Relaxed structures: TiNbAl2

In TiNbAl2, one Al atom in 18 (site 1 of 2) was replaced by Si or Hg. All runs used one cell of 36 atoms, in which the atoms and the lattice relaxed.

TiNbAl2 (I-4m2), relaxed in r2SCAN (our DFT code):
{"group": "I-4m2", "cell": {"a": 3.87, "c": 8.786}, "sites": [["Al", "2b", 0, 0, 0.5], ["Al", "2c", 0, 0.5, 0.25], ["Nb", "2d", 0, 0.5, 0.75], ["Ti", "2a", 0, 0, 0]]}

TiNbAl2 (I-4m2), relaxed in BEEF-vdW (VASP):
{"group": "I-4m2", "cell": {"a": 3.881, "c": 8.811}, "sites": [["Al", "2b", 0, 0, 0.5], ["Al", "2c", 0, 0.5, 0.25], ["Nb", "2d", 0, 0.5, 0.75], ["Ti", "2a", 0, 0, 0]]}

TiNbAl2 (I-4m2), relaxed in r2SCAN+SOC (our DFT code):
{"group": "I-4m2", "cell": {"a": 3.871, "c": 8.785}, "sites": [["Al", "2b", 0, 0, 0.5], ["Al", "2c", 0, 0.5, 0.25], ["Nb", "2d", 0, 0.5, 0.75], ["Ti", "2a", 0, 0, 0]]}

TiNbAl2 (I-4m2), relaxed in HSE06 (our DFT code):
{"group": "I-4m2", "cell": {"a": 3.859, "c": 8.771}, "sites": [["Al", "2b", 0, 0, 0.5], ["Al", "2c", 0, 0.5, 0.25], ["Nb", "2d", 0, 0.5, 0.75], ["Ti", "2a", 0, 0, 0]]}

Si substituting for Al (site 1 of 2) in TiNbAl2 (I-4m2), 1 in 18, relaxed in r2SCAN (our DFT code):
{"group": "I-4m2", "cell": {"a": 11.59, "c": 8.769}, "sites": [["Al", "2b", 0, 0, 0.5], ["Al", "8g", 0.167, 0.167, 0], ["Al", "8h", 0.1681, 0.3319, 0.25], ["Al", "8i", 0, 0.166, 0.7499], ["Al", "8i", 0, 0.3314, 0.4964], ["Nb", "2a", 0, 0, 0], ["Nb", "8g", 0.1664, 0.1664, 0.5], ["Nb", "8i", 0, 0.3367, 0.9979], ["Si", "2d", 0, 0.5, 0.75], ["Ti", "2c", 0, 0.5, 0.25], ["Ti", "8h", 0.1632, 0.3368, 0.75], ["Ti", "8i", 0, 0.1666, 0.2494]]}

Si substituting for Al (site 1 of 2) in TiNbAl2 (I-4m2), 1 in 18, relaxed in PBEsol (our DFT code):
{"group": "I-4m2", "cell": {"a": 11.526, "c": 8.721}, "sites": [["Al", "2d", 0, 0.5, 0.75], ["Al", "8g", 0.168, 0.168, 0.5], ["Al", "8h", 0.1671, 0.3329, 0.25], ["Al", "8i", 0, 0.1686, 0.747], ["Al", "8i", 0, 0.334, 0.9998], ["Nb", "2c", 0, 0.5, 0.25], ["Nb", "8h", 0.1663, 0.3337, 0.75], ["Nb", "8i", 0, 0.1631, 0.2478], ["Si", "2a", 0, 0, 0], ["Ti", "2b", 0, 0, 0.5], ["Ti", "8g", 0.1632, 0.1632, 0], ["Ti", "8i", 0, 0.3335, 0.4995]]}

Si substituting for Al (site 1 of 2) in TiNbAl2 (I-4m2), 1 in 18, relaxed in BEEF-vdW (VASP):
{"group": "I-4m2", "cell": {"a": 11.62, "c": 8.796}, "sites": [["Al", "2b", 0, 0, 0.5], ["Al", "8g", 0.1671, 0.1671, 0], ["Al", "8h", 0.1681, 0.3319, 0.25], ["Al", "8i", 0, 0.166, 0.7498], ["Al", "8i", 0, 0.3314, 0.4967], ["Nb", "2a", 0, 0, 0], ["Nb", "8g", 0.1664, 0.1664, 0.5], ["Nb", "8i", 0, 0.3368, 0.9979], ["Si", "2d", 0, 0.5, 0.75], ["Ti", "2c", 0, 0.5, 0.25], ["Ti", "8h", 0.1631, 0.3369, 0.75], ["Ti", "8i", 0, 0.1666, 0.2494]]}

Si substituting for Al (site 1 of 2) in TiNbAl2 (I-4m2), 1 in 18, relaxed in r2SCAN+SOC (our DFT code):
{"group": "I-4m2", "cell": {"a": 11.588, "c": 8.771}, "sites": [["Al", "2c", 0, 0.5, 0.25], ["Al", "8g", 0.1681, 0.1681, 0], ["Al", "8h", 0.1671, 0.3329, 0.75], ["Al", "8i", 0, 0.1686, 0.2464], ["Al", "8i", 0, 0.334, 0.4998], ["Nb", "2d", 0, 0.5, 0.75], ["Nb", "8h", 0.1663, 0.3337, 0.25], ["Nb", "8i", 0, 0.1632, 0.7479], ["Si", "2b", 0, 0, 0.5], ["Ti", "2a", 0, 0, 0], ["Ti", "8g", 0.1632, 0.1632, 0.5], ["Ti", "8i", 0, 0.3335, 0.9995]]}

Si substituting for Al (site 1 of 2) in TiNbAl2 (I-4m2), 1 in 18, relaxed in HSE06 (our DFT code):
{"group": "I-4m2", "cell": {"a": 11.559, "c": 8.75}, "sites": [["Al", "2d", 0, 0.5, 0.75], ["Al", "8g", 0.1681, 0.1681, 0.5], ["Al", "8h", 0.167, 0.333, 0.25], ["Al", "8i", 0, 0.1686, 0.7467], ["Al", "8i", 0, 0.3342, 0.9999], ["Nb", "2c", 0, 0.5, 0.25], ["Nb", "8h", 0.1665, 0.3335, 0.75], ["Nb", "8i", 0, 0.1632, 0.2477], ["Si", "2a", 0, 0, 0], ["Ti", "2b", 0, 0, 0.5], ["Ti", "8g", 0.1633, 0.1633, 0], ["Ti", "8i", 0, 0.3332, 0.4995]]}

Hg substituting for Al (site 1 of 2) in TiNbAl2 (I-4m2), 1 in 18, relaxed in r2SCAN (our DFT code):
{"group": "I-4m2", "cell": {"a": 11.641, "c": 8.805}, "sites": [["Al", "2b", 0, 0, 0.5], ["Al", "8g", 0.1666, 0.1666, 0], ["Al", "8h", 0.1659, 0.3341, 0.25], ["Al", "8i", 0, 0.1671, 0.7509], ["Al", "8i", 0, 0.3335, 0.497], ["Hg", "2d", 0, 0.5, 0.75], ["Nb", "2a", 0, 0, 0], ["Nb", "8g", 0.167, 0.167, 0.5], ["Nb", "8i", 0, 0.3304, 0.0033], ["Ti", "2c", 0, 0.5, 0.25], ["Ti", "8h", 0.1699, 0.3301, 0.75], ["Ti", "8i", 0, 0.1661, 0.2487]]}

Hg substituting for Al (site 1 of 2) in TiNbAl2 (I-4m2), 1 in 18, relaxed in PBEsol (our DFT code):
{"group": "I-4m2", "cell": {"a": 11.578, "c": 8.751}, "sites": [["Al", "2d", 0, 0.5, 0.75], ["Al", "8g", 0.1659, 0.1659, 0.5], ["Al", "8h", 0.1666, 0.3334, 0.25], ["Al", "8i", 0, 0.1664, 0.7482], ["Al", "8i", 0, 0.333, 0.0008], ["Hg", "2a", 0, 0, 0], ["Nb", "2c", 0, 0.5, 0.25], ["Nb", "8h", 0.167, 0.333, 0.75], ["Nb", "8i", 0, 0.1694, 0.2529], ["Ti", "2b", 0, 0, 0.5], ["Ti", "8g", 0.1701, 0.1701, 0], ["Ti", "8i", 0, 0.3337, 0.4988]]}

Hg substituting for Al (site 1 of 2) in TiNbAl2 (I-4m2), 1 in 18, relaxed in BEEF-vdW (VASP):
{"group": "I-4m2", "cell": {"a": 11.682, "c": 8.836}, "sites": [["Al", "2d", 0, 0.5, 0.75], ["Al", "8g", 0.1657, 0.1657, 0.5], ["Al", "8h", 0.1665, 0.3335, 0.25], ["Al", "8i", 0, 0.1666, 0.7463], ["Al", "8i", 0, 0.3328, 0.0009], ["Hg", "2a", 0, 0, 0], ["Nb", "2c", 0, 0.5, 0.25], ["Nb", "8h", 0.1671, 0.3329, 0.75], ["Nb", "8i", 0, 0.1701, 0.2536], ["Ti", "2b", 0, 0, 0.5], ["Ti", "8g", 0.1707, 0.1707, 0], ["Ti", "8i", 0, 0.3339, 0.4987]]}

Hg substituting for Al (site 1 of 2) in TiNbAl2 (I-4m2), 1 in 18, relaxed in r2SCAN+SOC (our DFT code):
{"group": "I-4m2", "cell": {"a": 11.64, "c": 8.803}, "sites": [["Al", "2c", 0, 0.5, 0.25], ["Al", "8g", 0.1659, 0.1659, 0], ["Al", "8h", 0.1666, 0.3334, 0.75], ["Al", "8i", 0, 0.1665, 0.2474], ["Al", "8i", 0, 0.333, 0.501], ["Hg", "2b", 0, 0, 0.5], ["Nb", "2d", 0, 0.5, 0.75], ["Nb", "8h", 0.167, 0.333, 0.25], ["Nb", "8i", 0, 0.1695, 0.7531], ["Ti", "2a", 0, 0, 0], ["Ti", "8g", 0.1698, 0.1698, 0.5], ["Ti", "8i", 0, 0.3338, 0.9988]]}

Hg substituting for Al (site 1 of 2) in TiNbAl2 (I-4m2), 1 in 18, relaxed in HSE06 (our DFT code):
{"group": "I-4m2", "cell": {"a": 11.607, "c": 8.794}, "sites": [["Al", "2b", 0, 0, 0.5], ["Al", "8g", 0.1665, 0.1665, 0], ["Al", "8h", 0.1656, 0.3344, 0.25], ["Al", "8i", 0, 0.1673, 0.7512], ["Al", "8i", 0, 0.334, 0.4978], ["Hg", "2d", 0, 0.5, 0.75], ["Nb", "2a", 0, 0, 0], ["Nb", "8g", 0.1671, 0.1671, 0.5], ["Nb", "8i", 0, 0.3299, 0.0038], ["Ti", "2c", 0, 0.5, 0.25], ["Ti", "8h", 0.1704, 0.3296, 0.75], ["Ti", "8i", 0, 0.1659, 0.2486]]}
